Relaxed structures: Ba2ScTaO6

In Ba2ScTaO6, every Ba atom was replaced by Ca or Sr. Each began in the structure of Ba2ScTaO6, and the atoms and the lattice relaxed within its symmetry.

Ba2ScTaO6 (P4/mmm), relaxed in HSE06 (our DFT code):
{"group": "P4/mmm", "cell": {"a": 5.837, "c": 4.094}, "sites": [["Ba", "2f", 0, 0.5, 0], ["O", "1a", 0, 0, 0], ["O", "1c", 0.5, 0.5, 0], ["O", "4k", 0.2616, 0.2616, 0.5], ["Sc", "1b", 0, 0, 0.5], ["Ta", "1d", 0.5, 0.5, 0.5]]}

Ba2ScTaO6 (P4/mmm), relaxed in PBEsol (our DFT code):
{"group": "P4/mmm", "cell": {"a": 5.811, "c": 4.081}, "sites": [["Ba", "2f", 0, 0.5, 0], ["O", "1a", 0, 0, 0], ["O", "1c", 0.5, 0.5, 0], ["O", "4k", 0.2602, 0.2602, 0.5], ["Sc", "1b", 0, 0, 0.5], ["Ta", "1d", 0.5, 0.5, 0.5]]}

Ba2ScTaO6 (P4/mmm), relaxed in LDA (VASP):
{"group": "P4/mmm", "cell": {"a": 5.768, "c": 4.055}, "sites": [["Ba", "2f", 0, 0.5, 0], ["O", "1a", 0, 0, 0], ["O", "1c", 0.5, 0.5, 0], ["O", "4k", 0.2595, 0.2595, 0.5], ["Sc", "1b", 0, 0, 0.5], ["Ta", "1d", 0.5, 0.5, 0.5]]}

Ba2ScTaO6 (P4/mmm), relaxed in r2SCAN+D3(BJ)-ATM (our DFT code):
{"group": "P4/mmm", "cell": {"a": 5.833, "c": 4.095}, "sites": [["Ba", "2f", 0, 0.5, 0], ["O", "1a", 0, 0, 0], ["O", "1c", 0.5, 0.5, 0], ["O", "4k", 0.261, 0.261, 0.5], ["Sc", "1b", 0, 0, 0.5], ["Ta", "1d", 0.5, 0.5, 0.5]]}

Ca2ScTaO6 (P4/mmm), unstable to distortion according to a learned potential, relaxed in HSE06 (our DFT code):
{"group": "P4/mmm", "cell": {"a": 5.666, "c": 4.0}, "sites": [["Ca", "2f", 0, 0.5, 0], ["O", "1a", 0, 0, 0], ["O", "1c", 0.5, 0.5, 0], ["O", "4k", 0.2582, 0.2582, 0.5], ["Sc", "1b", 0, 0, 0.5], ["Ta", "1d", 0.5, 0.5, 0.5]]}

Ca2ScTaO6 (P4/mmm), unstable to distortion according to a learned potential, relaxed in PBEsol (our DFT code):
{"group": "P4/mmm", "cell": {"a": 5.653, "c": 3.992}, "sites": [["Ca", "2f", 0, 0.5, 0], ["O", "1a", 0, 0, 0], ["O", "1c", 0.5, 0.5, 0], ["O", "4k", 0.2573, 0.2573, 0.5], ["Sc", "1b", 0, 0, 0.5], ["Ta", "1d", 0.5, 0.5, 0.5]]}

Ca2ScTaO6 (P4/mmm), unstable to distortion according to a learned potential, relaxed in r2SCAN (our DFT code):
{"group": "P4/mmm", "cell": {"a": 5.668, "c": 4.003}, "sites": [["Ca", "2f", 0, 0.5, 0], ["O", "1a", 0, 0, 0], ["O", "1c", 0.5, 0.5, 0], ["O", "4k", 0.2579, 0.2579, 0.5], ["Sc", "1b", 0, 0, 0.5], ["Ta", "1d", 0.5, 0.5, 0.5]]}

Ca2ScTaO6 (P4/mmm), unstable to distortion according to a learned potential, relaxed in LDA (VASP):
{"group": "P4/mmm", "cell": {"a": 5.611, "c": 3.965}, "sites": [["Ca", "2f", 0, 0.5, 0], ["O", "1a", 0, 0, 0], ["O", "1c", 0.5, 0.5, 0], ["O", "4k", 0.2566, 0.2566, 0.5], ["Sc", "1b", 0, 0, 0.5], ["Ta", "1d", 0.5, 0.5, 0.5]]}

Ca2ScTaO6 (P4/mmm), unstable to distortion according to a learned potential, relaxed in r2SCAN+D3(BJ)-ATM (our DFT code):
{"group": "P4/mmm", "cell": {"a": 5.656, "c": 3.995}, "sites": [["Ca", "2f", 0, 0.5, 0], ["O", "1a", 0, 0, 0], ["O", "1c", 0.5, 0.5, 0], ["O", "4k", 0.2577, 0.2577, 0.5], ["Sc", "1b", 0, 0, 0.5], ["Ta", "1d", 0.5, 0.5, 0.5]]}

Sr2ScTaO6 (P4/mmm), unstable to distortion according to a learned potential, relaxed in HSE06 (our DFT code):
{"group": "P4/mmm", "cell": {"a": 5.731, "c": 4.037}, "sites": [["O", "1a", 0, 0, 0], ["O", "1c", 0.5, 0.5, 0], ["O", "4k", 0.2594, 0.2594, 0.5], ["Sc", "1b", 0, 0, 0.5], ["Sr", "2f", 0, 0.5, 0], ["Ta", "1d", 0.5, 0.5, 0.5]]}

Sr2ScTaO6 (P4/mmm), unstable to distortion according to a learned potential, relaxed in PBEsol (our DFT code):
{"group": "P4/mmm", "cell": {"a": 5.714, "c": 4.027}, "sites": [["O", "1a", 0, 0, 0], ["O", "1c", 0.5, 0.5, 0], ["O", "4k", 0.2584, 0.2584, 0.5], ["Sc", "1b", 0, 0, 0.5], ["Sr", "2f", 0, 0.5, 0], ["Ta", "1d", 0.5, 0.5, 0.5]]}

Sr2ScTaO6 (P4/mmm), unstable to distortion according to a learned potential, relaxed in r2SCAN (our DFT code):
{"group": "P4/mmm", "cell": {"a": 5.736, "c": 4.041}, "sites": [["O", "1a", 0, 0, 0], ["O", "1c", 0.5, 0.5, 0], ["O", "4k", 0.2591, 0.2591, 0.5], ["Sc", "1b", 0, 0, 0.5], ["Sr", "2f", 0, 0.5, 0], ["Ta", "1d", 0.5, 0.5, 0.5]]}

Sr2ScTaO6 (P4/mmm), unstable to distortion according to a learned potential, relaxed in LDA (VASP):
{"group": "P4/mmm", "cell": {"a": 5.674, "c": 4.002}, "sites": [["O", "1a", 0, 0, 0], ["O", "1c", 0.5, 0.5, 0], ["O", "4k", 0.2577, 0.2577, 0.5], ["Sc", "1b", 0, 0, 0.5], ["Sr", "2f", 0, 0.5, 0], ["Ta", "1d", 0.5, 0.5, 0.5]]}

Sr2ScTaO6 (P4/mmm), unstable to distortion according to a learned potential, relaxed in r2SCAN+D3(BJ)-ATM (our DFT code):
{"group": "P4/mmm", "cell": {"a": 5.723, "c": 4.034}, "sites": [["O", "1a", 0, 0, 0], ["O", "1c", 0.5, 0.5, 0], ["O", "4k", 0.2589, 0.2589, 0.5], ["Sc", "1b", 0, 0, 0.5], ["Sr", "2f", 0, 0.5, 0], ["Ta", "1d", 0.5, 0.5, 0.5]]}

Sr2ScTaO6 (P4/mmm), held on the lattice of Ba2ScTaO6, relaxed in HSE06 (our DFT code):
{"group": "P4/mmm", "cell": {"a": 5.837, "c": 4.094}, "sites": [["O", "1a", 0, 0, 0], ["O", "1c", 0.5, 0.5, 0], ["O", "4k", 0.2613, 0.2613, 0.5], ["Sc", "1b", 0, 0, 0.5], ["Sr", "2f", 0, 0.5, 0], ["Ta", "1d", 0.5, 0.5, 0.5]]}

Sr2ScTaO6 (P4/mmm), held on the lattice of Ba2ScTaO6, relaxed in PBEsol (our DFT code):
{"group": "P4/mmm", "cell": {"a": 5.811, "c": 4.081}, "sites": [["O", "1a", 0, 0, 0], ["O", "1c", 0.5, 0.5, 0], ["O", "4k", 0.26, 0.26, 0.5], ["Sc", "1b", 0, 0, 0.5], ["Sr", "2f", 0, 0.5, 0], ["Ta", "1d", 0.5, 0.5, 0.5]]}

Sr2ScTaO6 (P4/mmm), held on the lattice of Ba2ScTaO6, relaxed in r2SCAN (our DFT code):
{"group": "P4/mmm", "cell": {"a": 5.846, "c": 4.102}, "sites": [["O", "1a", 0, 0, 0], ["O", "1c", 0.5, 0.5, 0], ["O", "4k", 0.261, 0.261, 0.5], ["Sc", "1b", 0, 0, 0.5], ["Sr", "2f", 0, 0.5, 0], ["Ta", "1d", 0.5, 0.5, 0.5]]}

Sr2ScTaO6 (P4/mmm), held on the lattice of Ba2ScTaO6, relaxed in LDA (VASP):
{"group": "P4/mmm", "cell": {"a": 5.768, "c": 4.056}, "sites": [["O", "1a", 0, 0, 0], ["O", "1c", 0.5, 0.5, 0], ["O", "4k", 0.2592, 0.2592, 0.5], ["Sc", "1b", 0, 0, 0.5], ["Sr", "2f", 0, 0.5, 0], ["Ta", "1d", 0.5, 0.5, 0.5]]}

Sr2ScTaO6 (P4/mmm), held on the lattice of Ba2ScTaO6, relaxed in r2SCAN+D3(BJ)-ATM (our DFT code):
{"group": "P4/mmm", "cell": {"a": 5.833, "c": 4.094}, "sites": [["O", "1a", 0, 0, 0], ["O", "1c", 0.5, 0.5, 0], ["O", "4k", 0.2607, 0.2607, 0.5], ["Sc", "1b", 0, 0, 0.5], ["Sr", "2f", 0, 0.5, 0], ["Ta", "1d", 0.5, 0.5, 0.5]]}
